Relaxed structures: NiAl6

Films of NiAl6 with (11-20) faces were cut to different thicknesses. Each has the bulk's composition, and bare surfaces. The in-plane lattice was held at the bulk's, and all atoms relaxed.

NiAl6 (R-3m), relaxed in PBEsol (VASP):
{"group": "R-3m", "cell": {"a": 2.815, "c": 46.028}, "sites": [["Al", "6c", 0, 0, 0.0762], ["Al", "6c", 0, 0, 0.2065], ["Al", "6c", 0, 0, 0.3591], ["Ni", "3b", 0, 0, 0.5]]}

The (11-20) surface of NiAl6 (R-3m), 4.2 Å film, relaxed in PBEsol (VASP):
21
Lattice="15.4317 0.0106 0 -0.5168 4.8483 0 0 0 15.8203" pbc="T T F"
Al 14.19 0.676 6.498
Al 5.75 1.432 6.473
Al 11.683 2.135 6.481
Al 3.232 2.724 6.481
Al 9.165 3.427 6.473
Al 0.725 4.183 6.498
Ni 7.716 0.005 6.707
Al 3.494 0.328 7.91
Al 9.492 1.041 7.91
Al 0.998 1.753 7.91
Ni 7.457 2.429 7.91
Al 13.916 3.106 7.91
Al 5.423 3.818 7.91
Al 11.421 4.531 7.91
Ni 7.716 0.005 9.114
Al 14.19 0.676 9.322
Al 5.75 1.432 9.347
Al 11.683 2.135 9.339
Al 3.232 2.724 9.339
Al 9.165 3.427 9.347
Al 0.725 4.183 9.322

The (11-20) surface of NiAl6 (R-3m), 5.6 Å film, relaxed in PBEsol (VASP):
28
Lattice="15.4317 0.0106 0 -0.5168 4.8483 0 0 0 17.2305" pbc="T T F"
Al 14.204 0.707 6.532
Al 5.724 1.359 6.51
Al 11.716 2.172 6.517
Al 3.199 2.687 6.517
Al 9.191 3.5 6.51
Al 0.711 4.152 6.532
Ni 7.716 0.005 6.907
Ni 7.457 2.429 7.807
Al 3.476 0.282 7.86
Al 9.507 1.104 7.889
Al 0.985 1.725 7.883
Al 13.93 3.134 7.883
Al 5.408 3.754 7.889
Al 11.438 4.577 7.86
Al 14.188 0.71 9.347
Al 5.666 1.33 9.342
Al 9.248 3.529 9.342
Al 0.727 4.149 9.347
Ni 7.716 0.005 9.423
Al 11.697 2.153 9.37
Al 3.218 2.706 9.37
Ni 7.457 2.429 10.324
Al 3.457 0.263 10.713
Al 9.45 1.076 10.72
Al 0.969 1.728 10.698
Al 13.945 3.131 10.698
Al 5.465 3.783 10.72
Al 11.458 4.596 10.713

The (11-20) surface of NiAl6 (R-3m), 7.1 Å film, relaxed in PBEsol (VASP):
35
Lattice="15.4317 0.0106 0 -0.5168 4.8483 0 0 0 18.6407" pbc="T T F"
Al 5.759 1.37 6.493
Al 9.156 3.489 6.493
Al 14.182 0.729 6.567
Al 11.715 2.142 6.557
Al 3.2 2.716 6.557
Al 0.733 4.13 6.567
Ni 7.716 0.005 6.86
Al 3.492 0.324 7.886
Al 9.498 1.08 7.881
Al 0.991 1.707 7.908
Ni 7.457 2.429 7.885
Al 13.924 3.151 7.908
Al 5.416 3.779 7.881
Al 11.423 4.535 7.886
Ni 7.716 0.005 9.32
Al 14.146 0.722 9.32
Al 5.744 1.372 9.32
Al 11.695 2.125 9.32
Al 3.22 2.733 9.32
Al 9.171 3.487 9.32
Al 0.769 4.136 9.32
Al 0.991 1.707 10.733
Al 13.924 3.151 10.733
Al 3.492 0.324 10.755
Al 9.498 1.08 10.759
Ni 7.457 2.429 10.755
Al 5.416 3.779 10.759
Al 11.423 4.535 10.755
Ni 7.716 0.005 11.781
Al 14.182 0.729 12.074
Al 5.759 1.37 12.147
Al 11.715 2.142 12.084
Al 3.2 2.716 12.084
Al 9.156 3.489 12.147
Al 0.733 4.13 12.074
